Relaxed structures: MgPtPd2

In MgPtPd2, every Mg atom was replaced by Li, Ca or Cd. Each began in the structure of MgPtPd2, and the atoms and the lattice relaxed within its symmetry.

MgPtPd2 (P4/mmm), relaxed in PBEsol (our DFT code):
{"group": "P4/mmm", "cell": {"a": 3.925, "c": 3.869}, "sites": [["Mg", "1a", 0, 0, 0], ["Pd", "2e", 0, 0.5, 0.5], ["Pt", "1c", 0.5, 0.5, 0]]}

MgPtPd2 (P4/mmm), relaxed in MS-PBEl (VASP):
{"group": "P4/mmm", "cell": {"a": 3.939, "c": 3.867}, "sites": [["Mg", "1a", 0, 0, 0], ["Pd", "2e", 0, 0.5, 0.5], ["Pt", "1c", 0.5, 0.5, 0]]}

MgPtPd2 (P4/mmm), relaxed in HSE06 (our DFT code):
{"group": "P4/mmm", "cell": {"a": 3.99, "c": 3.822}, "sites": [["Mg", "1a", 0, 0, 0], ["Pd", "2e", 0, 0.5, 0.5], ["Pt", "1c", 0.5, 0.5, 0]]}

LiPtPd2 (P4/mmm), relaxed in PBEsol (our DFT code):
{"group": "P4/mmm", "cell": {"a": 3.836, "c": 3.785}, "sites": [["Li", "1a", 0, 0, 0], ["Pd", "2e", 0, 0.5, 0.5], ["Pt", "1c", 0.5, 0.5, 0]]}

LiPtPd2 (P4/mmm), relaxed in MS-PBEl (VASP):
{"group": "P4/mmm", "cell": {"a": 3.853, "c": 3.774}, "sites": [["Li", "1a", 0, 0, 0], ["Pd", "2e", 0, 0.5, 0.5], ["Pt", "1c", 0.5, 0.5, 0]]}

LiPtPd2 (P4/mmm), relaxed in HSE06 (our DFT code):
{"group": "P4/mmm", "cell": {"a": 3.931, "c": 3.696}, "sites": [["Li", "1a", 0, 0, 0], ["Pd", "2e", 0, 0.5, 0.5], ["Pt", "1c", 0.5, 0.5, 0]]}

CaPtPd2 (P4/mmm), relaxed in PBEsol (our DFT code):
{"group": "P4/mmm", "cell": {"a": 4.097, "c": 3.936}, "sites": [["Ca", "1a", 0, 0, 0], ["Pd", "2e", 0, 0.5, 0.5], ["Pt", "1c", 0.5, 0.5, 0]]}

CaPtPd2 (P4/mmm), relaxed in MS-PBEl (VASP):
{"group": "P4/mmm", "cell": {"a": 4.147, "c": 3.96}, "sites": [["Ca", "1a", 0, 0, 0], ["Pd", "2e", 0, 0.5, 0.5], ["Pt", "1c", 0.5, 0.5, 0]]}

CaPtPd2 (P4/mmm), relaxed in HSE06 (our DFT code):
{"group": "P4/mmm", "cell": {"a": 4.164, "c": 3.947}, "sites": [["Ca", "1a", 0, 0, 0], ["Pd", "2e", 0, 0.5, 0.5], ["Pt", "1c", 0.5, 0.5, 0]]}

LiPtPd2 (P4/mmm), held on the lattice of MgPtPd2, relaxed in r2SCAN (our DFT code):
{"group": "P4/mmm", "cell": {"a": 3.952, "c": 3.889}, "sites": [["Li", "1a", 0, 0, 0], ["Pd", "2e", 0, 0.5, 0.5], ["Pt", "1c", 0.5, 0.5, 0]]}

LiPtPd2 (P4/mmm), held on the lattice of MgPtPd2, relaxed in PBEsol (our DFT code):
{"group": "P4/mmm", "cell": {"a": 3.925, "c": 3.869}, "sites": [["Li", "1a", 0, 0, 0], ["Pd", "2e", 0, 0.5, 0.5], ["Pt", "1c", 0.5, 0.5, 0]]}

LiPtPd2 (P4/mmm), held on the lattice of MgPtPd2, relaxed in MS-PBEl (VASP):
{"group": "P4/mmm", "cell": {"a": 3.939, "c": 3.867}, "sites": [["Li", "1a", 0, 0, 0], ["Pd", "2e", 0, 0.5, 0.5], ["Pt", "1c", 0.5, 0.5, 0]]}

LiPtPd2 (P4/mmm), held on the lattice of MgPtPd2, relaxed in HSE06 (our DFT code):
{"group": "P4/mmm", "cell": {"a": 3.99, "c": 3.822}, "sites": [["Li", "1a", 0, 0, 0], ["Pd", "2e", 0, 0.5, 0.5], ["Pt", "1c", 0.5, 0.5, 0]]}
